Relaxed structures: In3P2As

One point defect at a time was put into In3P2As: P vacancy; In vacancy (next to 3 As and 3 P); P interstitial. The perfect cell has 24 atoms. Its lattice was held, and the atoms relaxed.

In3P2As (P-3m1), relaxed in PBEsol (VASP):
{"group": "P-3m1", "cell": {"a": 3.899, "c": 9.618}, "sites": [["As", "1a", 0, 0, 0], ["In", "1b", 0, 0, 0.5], ["In", "2d", "1/3", "2/3", 0.8218], ["P", "2d", "1/3", "2/3", 0.3361]]}

A neutral P vacancy in In3P2As (P-3m1), 24-atom cell, relaxed in PBEsol (VASP):
{"group": "P3m1", "cell": {"a": 7.798, "c": 9.618}, "sites": [["As", "1b", "1/3", "2/3", 0.0116], ["As", "3d", 0.3277, 0.1639, 0.9935], ["In", "1a", 0, 0, 0.1777], ["In", "1b", "1/3", "2/3", 0.4987], ["In", "1c", "2/3", "1/3", 0.8234], ["In", "3d", 0.0007, 0.5003, 0.1769], ["In", "3d", 0.1738, 0.3475, 0.83], ["In", "3d", 0.3456, 0.1728, 0.4932], ["P", "1c", "2/3", "1/3", 0.3264], ["P", "3d", 0.1645, 0.329, 0.342], ["P", "3d", 0.5002, 0.0004, 0.6639]]}

A neutral In vacancy (next to 3 As and 3 P) in In3P2As (P-3m1), 24-atom cell, relaxed in PBEsol (VASP):
{"group": "P3m1", "cell": {"a": 7.798, "c": 9.618}, "sites": [["As", "1a", 0, 0, 0.0038], ["As", "3d", 0.0042, 0.5021, 0.9988], ["In", "1a", 0, 0, 0.5025], ["In", "1c", "2/3", "1/3", 0.1662], ["In", "3d", 0.0025, 0.5012, 0.5071], ["In", "3d", 0.1674, 0.3347, 0.1794], ["In", "3d", 0.3317, 0.1659, 0.8226], ["P", "1b", "1/3", "2/3", 0.3371], ["P", "1c", "2/3", "1/3", 0.6664], ["P", "3d", 0.1609, 0.3219, 0.6574], ["P", "3d", 0.3388, 0.1694, 0.3354]]}

A neutral P interstitial in In3P2As (P-3m1), 24-atom cell, relaxed in PBEsol (VASP):
{"group": "P3m1", "cell": {"a": 7.798, "c": 9.618}, "sites": [["As", "1b", "1/3", "2/3", 0.9939], ["As", "3d", 0.358, 0.179, 0.9938], ["In", "1a", 0, 0, 0.2414], ["In", "1b", "1/3", "2/3", 0.5032], ["In", "1c", "2/3", "1/3", 0.8004], ["In", "3d", 0.0032, 0.5016, 0.1755], ["In", "3d", 0.1757, 0.3514, 0.8087], ["In", "3d", 0.3382, 0.1691, 0.497], ["P", "1a", 0, 0, 0.663], ["P", "1a", 0, 0, 0.9831], ["P", "1c", "2/3", "1/3", 0.332], ["P", "3d", 0.1745, 0.349, 0.3363], ["P", "3d", 0.5003, 0.0006, 0.6538]]}
